Relaxed structures: ScInN2

In strained ScInN2, one In atom in 7 was replaced by Mg, Ti or Zr. All runs used one cell of 28 atoms, in which the atoms and the lattice normal to the strained plane relaxed.

ScInN2 (R-3m), under +1.6% of biaxial strain in the (0001) plane ({111} on the underlying cubic axes), relaxed in PBEsol:
{"group": "R-3m", "cell": {"a": 3.3, "c": 15.41}, "sites": [["In", "3a", 0, 0, 0], ["N", "6c", 0, 0, 0.2455], ["Sc", "3b", 0, 0, 0.5]]}

ScInN2 (R-3m), under +1.6% of biaxial strain in the (0001) plane ({111} on the underlying cubic axes), relaxed in r2SCAN:
{"group": "R-3m", "cell": {"a": 3.3, "c": 15.551}, "sites": [["In", "3a", 0, 0, 0], ["N", "6c", 0, 0, 0.2461], ["Sc", "3b", 0, 0, 0.5]]}

Mg substituting for In in ScInN2 (R-3m), under +1.6% of biaxial strain in the (0001) plane ({111} on the underlying cubic axes), 1 in 7, spin-polarized, relaxed in PBEsol:
{"group": "R-3", "cell": {"a": 8.732, "c": 15.319}, "sites": [["In", "18f", 0.05, 0.242, 0.6665], ["Mg", "3a", 0, 0, 0], ["N", "6c", 0, 0, 0.2459], ["N", "18f", 0.0477, 0.2362, 0.9119], ["N", "18f", 0.0479, 0.2378, 0.421], ["Sc", "3b", 0, 0, 0.5], ["Sc", "18f", 0.0457, 0.2354, 0.1655]]}

Mg substituting for In in ScInN2 (R-3m), under +1.6% of biaxial strain in the (0001) plane ({111} on the underlying cubic axes), 1 in 7, spin-polarized, relaxed in r2SCAN:
{"group": "R-3", "cell": {"a": 8.732, "c": 15.457}, "sites": [["In", "18f", 0.05, 0.242, 0.6665], ["Mg", "3a", 0, 0, 0], ["N", "6c", 0, 0, 0.2464], ["N", "18f", 0.0477, 0.2365, 0.9126], ["N", "18f", 0.0478, 0.2378, 0.4204], ["Sc", "3b", 0, 0, 0.5], ["Sc", "18f", 0.0458, 0.2354, 0.1655]]}

Ti substituting for In in ScInN2 (R-3m), under +1.6% of biaxial strain in the (0001) plane ({111} on the underlying cubic axes), 1 in 7, spin-polarized, relaxed in PBEsol:
{"group": "R-3", "cell": {"a": 8.732, "c": 15.278}, "sites": [["In", "18f", 0.0483, 0.2397, 0.6663], ["N", "6c", 0, 0, 0.2469], ["N", "18f", 0.0446, 0.2232, 0.9157], ["N", "18f", 0.0472, 0.2387, 0.4209], ["Sc", "3b", 0, 0, 0.5], ["Sc", "18f", 0.0467, 0.2349, 0.165], ["Ti", "3a", 0, 0, 0]]}

Ti substituting for In in ScInN2 (R-3m), under +1.6% of biaxial strain in the (0001) plane ({111} on the underlying cubic axes), 1 in 7, spin-polarized, relaxed in r2SCAN (doubtful):
{"group": "R-3", "cell": {"a": 8.732, "c": 15.435}, "sites": [["In", "18f", 0.0485, 0.2397, 0.6664], ["N", "6c", 0, 0, 0.2472], ["N", "18f", 0.0451, 0.2257, 0.9154], ["N", "18f", 0.0477, 0.2387, 0.4203], ["Sc", "3b", 0, 0, 0.5], ["Sc", "18f", 0.0473, 0.2355, 0.1649], ["Ti", "3a", 0, 0, 0]]}

Zr substituting for In in ScInN2 (R-3m), under +1.6% of biaxial strain in the (0001) plane ({111} on the underlying cubic axes), 1 in 7, spin-polarized, relaxed in PBEsol:
{"group": "R-3", "cell": {"a": 8.732, "c": 15.446}, "sites": [["In", "18f", 0.0471, 0.2375, 0.6663], ["N", "6c", 0, 0, 0.2472], ["N", "18f", 0.0463, 0.23, 0.9135], ["N", "18f", 0.0468, 0.2381, 0.4205], ["Sc", "3b", 0, 0, 0.5], ["Sc", "18f", 0.0452, 0.2377, 0.1676], ["Zr", "3a", 0, 0, 0]]}

Zr substituting for In in ScInN2 (R-3m), under +1.6% of biaxial strain in the (0001) plane ({111} on the underlying cubic axes), 1 in 7, spin-polarized, relaxed in r2SCAN:
{"group": "R-3", "cell": {"a": 8.732, "c": 15.595}, "sites": [["In", "18f", 0.0469, 0.2371, 0.6664], ["N", "6c", 0, 0, 0.2476], ["N", "18f", 0.0464, 0.231, 0.9141], ["N", "18f", 0.047, 0.238, 0.4199], ["Sc", "3b", 0, 0, 0.5], ["Sc", "18f", 0.0455, 0.238, 0.1675], ["Zr", "3a", 0, 0, 0]]}
